Relaxed structures: TiMoAl10

In TiMoAl10, one Al atom in 40 (next to 9 Al and 3 Ti) was replaced by Ge or Sn. All runs used one cell of 48 atoms, in which the atoms and the lattice relaxed.

TiMoAl10 (R-3), relaxed in PBE:
{"group": "R-3", "cell": {"a": 4.996, "c": 26.476}, "sites": [["Al", "6c", 0, 0, 0.1697], ["Al", "6c", 0, 0, 0.3301], ["Al", "18f", 0.0031, 0.6569, 0.2497], ["Mo", "3b", 0, 0, 0.5], ["Ti", "3a", 0, 0, 0]]}

Ge substituting for Al (next to 9 Al and 3 Ti) in TiMoAl10 (R-3), 1 in 40, relaxed in PBE:
{"group": "R3", "cell": {"a": 9.991, "c": 26.485}, "sites": [["Al", "3a", 0, 0, 0.3299], ["Al", "3a", 0, 0, 0.67], ["Al", "3a", 0, 0, 0.8303], ["Al", "9b", 0.0001, 0.5, 0.1698], ["Al", "9b", 0.0018, 0.329, 0.2504], ["Al", "9b", 0.0039, 0.8295, 0.2505], ["Al", "9b", 0.0057, 0.6676, 0.4165], ["Al", "9b", 0.0064, 0.8402, 0.9167], ["Al", "9b", 0.0072, 0.1677, 0.4161], ["Al", "9b", 0.1607, 0.4935, 0.4168], ["Al", "9b", 0.1648, 0.0021, 0.0825], ["Al", "9b", 0.1666, 0.8324, 0.0027], ["Al", "9b", 0.1666, 0.833, 0.6637], ["Al", "9b", 0.1674, 0.1618, 0.5838], ["Al", "9b", 0.1697, 0.3396, 0.1635], ["Ge", "3a", 0, 0, 0.1697], ["Mo", "3a", 0, 0, 0.9999], ["Mo", "9b", 0.1669, 0.3347, 0.3336], ["Ti", "3a", 0, 0, 0.4999], ["Ti", "9b", 0.1695, 0.339, 0.8335]]}

Sn substituting for Al (next to 9 Al and 3 Ti) in TiMoAl10 (R-3), 1 in 40, relaxed in PBE:
{"group": "R3", "cell": {"a": 10.041, "c": 26.516}, "sites": [["Al", "3a", 0, 0, 0.1707], ["Al", "3a", 0, 0, 0.6697], ["Al", "3a", 0, 0, 0.8299], ["Al", "9b", 0.0004, 0.6728, 0.7503], ["Al", "9b", 0.0026, 0.1731, 0.75], ["Al", "9b", 0.0053, 0.8397, 0.9163], ["Al", "9b", 0.0054, 0.1694, 0.4184], ["Al", "9b", 0.0077, 0.3389, 0.9164], ["Al", "9b", 0.0103, 0.5049, 0.6702], ["Al", "9b", 0.1506, 0.6668, 0.9144], ["Al", "9b", 0.1623, 0.1591, 0.5833], ["Al", "9b", 0.1665, 0.3335, 0.6636], ["Al", "9b", 0.1669, 0.8326, 0.5033], ["Al", "9b", 0.167, 0.833, 0.1636], ["Al", "9b", 0.1676, 0.0085, 0.0843], ["Mo", "3a", 0, 0, 0.4998], ["Mo", "9b", 0.0011, 0.5004, 0.4997], ["Sn", "3a", 0, 0, 0.3284], ["Ti", "3a", 0, 0, 0.0002], ["Ti", "9b", 0.1672, 0.8322, 0.3333]]}
